Relaxed structures: Cs2Pt3Se4

In Cs2Pt3Se4, one Se atom in 16 was replaced by P or Br. All runs used one cell of 36 atoms, in which the atoms and the lattice relaxed.

Cs2Pt3Se4 (Fmmm), relaxed in r2SCAN:
{"group": "Fmmm", "cell": {"a": 6.678, "b": 11.426, "c": 14.114}, "sites": [["Cs", "8i", 0, 0, 0.3528], ["Pt", "4a", 0, 0, 0], ["Pt", "8e", 0.25, 0.25, 0], ["Se", "16m", 0, 0.1675, 0.1111]]}

Cs2Pt3Se4 (Fmmm), relaxed in PBEsol:
{"group": "Fmmm", "cell": {"a": 6.63, "b": 11.333, "c": 13.765}, "sites": [["Cs", "8i", 0, 0, 0.3541], ["Pt", "4a", 0, 0, 0], ["Pt", "8e", 0.25, 0.25, 0], ["Se", "16m", 0, 0.1678, 0.1135]]}

Cs2Pt3Se4 (Fmmm), relaxed in r2SCAN+D3(BJ):
{"group": "Fmmm", "cell": {"a": 6.627, "b": 11.39, "c": 13.644}, "sites": [["Cs", "8i", 0, 0, 0.3521], ["Pt", "4a", 0, 0, 0], ["Pt", "8e", 0.25, 0.25, 0], ["Se", "16m", 0, 0.1675, 0.1153]]}

P substituting for Se in Cs2Pt3Se4 (Fmmm), 1 in 16, spin-polarized, relaxed in r2SCAN:
36
Lattice="-6.6846 5.73 7.0492 -6.6846 -5.73 -7.0492 6.6846 -5.6972 7.0231" pbc="T T T"
Cs -6.671 -5.69 -2.063
Se -3.342 -7.687 -1.612
Se -6.757 -1.874 -1.61
Se -3.342 -3.804 -1.525
Pt -1.671 -8.57 -0.015
Pt -8.362 -2.857 -0.001
Pt -3.342 -5.74 0.083
Pt -5.026 -2.836 0.068
Pt -1.659 -2.836 0.068
P -3.342 -3.793 1.259
Se -0.001 -9.514 1.548
Se -3.342 -7.679 1.581
Se -6.713 -1.898 1.581
Se 0.029 -1.898 1.581
Cs 0 -5.711 2.068
Cs -10.027 -0.007 2.063
Cs -3.342 -0.027 2.087
Cs -3.342 -5.685 4.883
Cs 3.342 -5.719 4.958
Cs -6.698 0.04 4.986
Se -6.612 3.857 5.439
Se -6.686 -3.771 5.46
Se 0.002 -3.771 5.46
Se -3.342 -1.907 5.462
Se -3.342 1.924 5.478
Pt -6.684 -5.692 7.023
Pt -0.001 -5.692 7.023
Pt -5.014 -2.845 7.03
Pt -1.671 -2.845 7.03
Pt 1.671 -2.84 7.035
Pt -3.342 0.007 7.037
Pt -5.007 2.873 7.048
Se 0.001 -3.784 8.597
Se -3.342 -1.912 8.602
Se -3.342 1.914 8.611
Cs 0 0.019 9.118

P substituting for Se in Cs2Pt3Se4 (Fmmm), 1 in 16, spin-polarized, relaxed in PBEsol:
36
Lattice="-6.6313 5.6792 6.8794 -6.6313 -5.6792 -6.8794 6.6313 -5.6363 6.8456" pbc="T T T"
Cs -6.611 -5.626 -1.997
Se -3.316 -7.609 -1.614
Se -6.698 -1.863 -1.604
Se -3.316 -3.772 -1.505
Pt -1.658 -8.485 -0.027
Pt -8.294 -2.829 0
Pt -3.316 -5.696 0.086
Pt -4.985 -2.805 0.068
Pt -1.646 -2.805 0.068
P -3.316 -3.758 1.294
Se -0.003 -9.418 1.531
Se -3.316 -7.626 1.576
Se -6.661 -1.878 1.579
Se 0.03 -1.878 1.579
Cs -6.617 -5.647 2.003
Cs -0.014 -5.647 2.003
Cs -9.947 -0.004 1.986
Cs -3.316 -0.046 2.019
Cs -3.316 -5.614 4.739
Cs 3.316 -5.669 4.842
Cs -6.651 0.054 4.883
Se -6.634 -3.724 5.281
Se 0.002 -3.724 5.281
Se -3.316 -1.883 5.291
Se -3.316 1.919 5.312
Se -6.564 3.816 5.276
Pt 0.008 -5.631 6.84
Pt 6.624 -5.631 6.84
Pt -4.975 -2.812 6.849
Pt -1.656 -2.812 6.849
Pt 1.658 -2.805 6.852
Pt -3.316 0.014 6.864
Pt -4.969 2.85 6.879
Se 0.003 -3.738 8.41
Se -3.316 -1.895 8.418
Se -3.316 1.906 8.436

P substituting for Se in Cs2Pt3Se4 (Fmmm), 1 in 16, spin-polarized, relaxed in r2SCAN+D3(BJ):
36
Lattice="-6.6334 5.7044 6.8097 -6.6334 -5.7044 -6.8097 6.6334 -5.6816 6.7925" pbc="T T T"
Cs -6.618 -5.669 -2
Se -3.317 -7.654 -1.61
Se -6.702 -1.872 -1.61
Se -3.317 -3.794 -1.518
Pt -0.001 -11.382 -0.018
Pt -1.659 -8.538 -0.01
Pt -8.299 -2.846 0.003
Pt -3.317 -5.722 0.097
Pt -4.989 -2.828 0.078
Pt -1.645 -2.828 0.078
P -3.317 -3.78 1.285
Se 0 -9.477 1.558
Se -3.317 -7.656 1.594
Se -6.665 -1.888 1.591
Se 0.032 -1.888 1.591
Cs 0.006 -5.688 2.005
Cs -9.95 0.002 2.005
Cs -3.317 -0.022 2.026
Cs -3.317 -5.653 4.699
Cs 3.317 -5.711 4.789
Cs -6.649 0.035 4.81
Se -6.638 -3.766 5.219
Se 0.004 -3.766 5.219
Se -3.317 -1.91 5.217
Se -3.317 1.913 5.236
Se -6.565 3.832 5.2
Pt 0.001 -5.677 6.792
Pt -4.976 -2.841 6.792
Pt -1.657 -2.841 6.792
Pt 1.659 -2.834 6.799
Pt -3.317 0.001 6.797
Pt -4.968 2.858 6.812
Se 0 -3.773 8.368
Se -3.317 -1.911 8.369
Se -3.317 1.899 8.378
Cs -0.006 0.017 8.815

P substituting for Se in Cs2Pt3Se4 (Fmmm), 1 in 16, spin-polarized, relaxed in HSE06:
36
Lattice="-6.7001 5.7318 7.2174 -6.7001 -5.7318 -7.2174 6.7001 -5.69 7.1834" pbc="T T T"
Cs -6.697 -5.689 -2.126
Se -3.35 -7.687 -1.597
Se -6.777 -1.869 -1.593
Se -3.35 -3.795 -1.515
Pt -1.673 -8.572 -0.017
Pt -3.35 -5.743 0.05
Pt -8.387 -2.856 -0.001
Pt -5.046 -2.822 0.041
Pt -1.654 -2.822 0.041
P -3.35 -3.788 1.208
Se 0.002 -9.509 1.533
Se -3.35 -7.672 1.555
Se -6.731 -1.899 1.561
Se 0.031 -1.899 1.561
Cs -0.009 -5.713 2.122
Cs -10.05 -0.015 2.121
Cs -3.35 -0.034 2.141
Cs -3.35 -5.701 5.017
Cs 3.35 -5.69 5.066
Cs -6.704 0.043 5.091
Se -6.697 -3.761 5.642
Se -0.003 -3.761 5.642
Se -3.35 -1.902 5.646
Se -6.623 3.863 5.625
Se -3.35 1.924 5.661
Pt -6.687 -5.681 7.187
Pt -0.013 -5.681 7.187
Pt -5.024 -2.837 7.2
Pt -1.676 -2.837 7.2
Pt 1.673 -2.84 7.201
Pt -3.35 0.009 7.207
Pt -5.014 2.876 7.216
Se -0.002 -3.777 8.75
Se -3.35 -1.907 8.759
Se -3.35 1.914 8.766
Cs 0.009 0.019 9.34

Br substituting for Se in Cs2Pt3Se4 (Fmmm), 1 in 16, spin-polarized, relaxed in r2SCAN:
36
Lattice="-6.6688 5.6055 7.0698 -6.6688 -5.6055 -7.0698 6.6688 -5.8079 7.235" pbc="T T T"
Se -6.71 -1.93 -1.593
Se -3.334 -3.865 -1.479
Se -3.334 -7.508 -1.414
Pt -4.976 -2.788 -0.096
Pt -1.693 -2.788 -0.096
Pt -8.323 -2.854 0.029
Pt -1.673 -8.542 0.104
Pt -3.334 -5.696 0.174
Se -6.63 -1.865 1.556
Se -0.039 -1.865 1.556
Se -0.019 -9.497 1.672
Se -3.334 -7.662 1.709
Cs -3.334 -0.073 2.071
Cs -10.003 0.017 2.088
Cs -6.669 -5.653 2.18
Cs 0 -5.653 2.18
Br -3.334 -4.058 2.192
Cs -6.642 -0.121 5.033
Cs -0.026 -0.121 5.033
Cs 3.334 -5.813 5.116
Cs -3.334 -5.873 5.248
Se -6.627 3.676 5.477
Se -6.67 -3.877 5.602
Se 0.001 -3.877 5.602
Se -3.334 -2.015 5.617
Se -3.334 1.776 5.566
Pt -5.014 2.751 7.098
Pt 0.01 -5.799 7.166
Pt -5.007 -2.948 7.184
Pt -1.662 -2.948 7.184
Pt 1.673 -2.937 7.173
Pt -3.334 -0.099 7.171
Se 0.019 -3.891 8.742
Se -3.334 1.854 8.702
Se -3.334 -2.008 8.753
Pt -0.01 -0.193 14.235

Br substituting for Se in Cs2Pt3Se4 (Fmmm), 1 in 16, spin-polarized, relaxed in PBEsol:
36
Lattice="-6.6036 5.5445 6.915 -6.6036 -5.5445 -6.915 6.6036 -5.7478 7.079" pbc="T T T"
Se -6.631 -1.927 -1.58
Se -3.302 -3.823 -1.532
Se -3.302 -7.419 -1.419
Pt -4.896 -2.771 -0.096
Pt -1.708 -2.771 -0.096
Pt -8.23 -2.828 0.042
Pt -1.66 -8.44 0.101
Pt -3.302 -5.603 0.151
Se -6.529 -1.865 1.553
Se -0.074 -1.865 1.553
Se -0.029 -9.398 1.671
Se -3.302 -7.542 1.697
Cs -3.302 -0.057 2.005
Cs -9.905 0.006 2.011
Cs -6.593 -5.589 2.118
Cs -0.011 -5.589 2.118
Br -3.302 -3.969 2.148
Cs -6.568 -0.13 4.943
Cs -0.035 -0.13 4.943
Cs 3.302 -5.746 5.021
Cs -3.302 -5.816 5.147
Se -6.576 3.618 5.335
Se -3.302 1.765 5.43
Se -6.609 -3.843 5.458
Se 0.005 -3.843 5.458
Se -3.302 -2.001 5.475
Pt 0.026 -5.749 7.015
Pt -4.961 -2.924 7.036
Pt -1.643 -2.924 7.036
Pt 1.66 -2.895 7.016
Pt -3.302 -0.099 7.027
Pt -4.977 2.716 6.957
Se 0.029 -3.853 8.586
Se -3.302 -1.995 8.6
Se -3.302 1.84 8.553
Pt -0.026 -0.205 13.93

Br substituting for Se in Cs2Pt3Se4 (Fmmm), 1 in 16, spin-polarized, relaxed in r2SCAN+D3(BJ):
36
Lattice="-6.6189 5.6104 6.8485 -6.6189 -5.6104 -6.8485 6.6189 -5.7503 6.9589" pbc="T T T"
Se -6.665 -1.915 -1.611
Se -3.309 -7.466 -1.458
Se -3.309 -3.826 -1.535
Pt -4.941 -2.783 -0.117
Pt -1.678 -2.783 -0.117
Pt -8.259 -2.85 0.018
Pt -1.663 -8.497 0.068
Pt -3.309 -5.65 0.121
Se -0.026 -9.464 1.64
Se -6.577 -1.874 1.552
Se -0.042 -1.874 1.552
Se -3.309 -7.602 1.678
Cs -3.309 -0.068 2.016
Cs -9.928 -0.006 2.034
Cs -6.614 -5.643 2.096
Cs -0.005 -5.643 2.096
Br -3.309 -3.982 2.114
Cs -6.593 -0.078 4.839
Cs -0.026 -0.078 4.839
Cs 3.309 -5.735 4.892
Cs -3.309 -5.825 5.054
Se -6.573 3.696 5.238
Se -6.625 -3.82 5.338
Se 0.007 -3.82 5.338
Se -3.309 1.793 5.325
Se -3.309 -1.976 5.366
Pt 0.015 -5.745 6.894
Pt -4.972 -2.911 6.932
Pt -1.647 -2.911 6.932
Pt 1.663 -2.886 6.917
Pt -3.309 -0.077 6.934
Pt -4.979 2.76 6.866
Se 0.026 -3.853 8.488
Se -3.309 -1.988 8.512
Se -3.309 1.866 8.474
Pt -0.015 -0.135 13.742
